Relaxed structures: Ba2PbRuO6

In Ba2PbRuO6, every Pb atom was replaced by Ti, Zr or Sn. Each began in the structure of Ba2PbRuO6, and the atoms and the lattice relaxed within its symmetry.

Ba2TiRuO6 (C2/m), held on the lattice of Ba2PbRuO6, spin-polarized, relaxed in PBE (VASP):
{"group": "C2/m", "cell": {"a": 11.079, "b": 3.378, "c": 8.051, "beta": 90.09}, "sites": [["Ba", "4i", 0.2412, 0.5, 0.7472], ["O", "4i", 0.0381, 0, 0.7518], ["O", "4i", 0.1118, 0.5, 0.4655], ["O", "4i", 0.1147, 0.5, 0.0329], ["Ru", "2c", 0, 0, 0.5], ["Ti", "2a", 0, 0, 0]]}
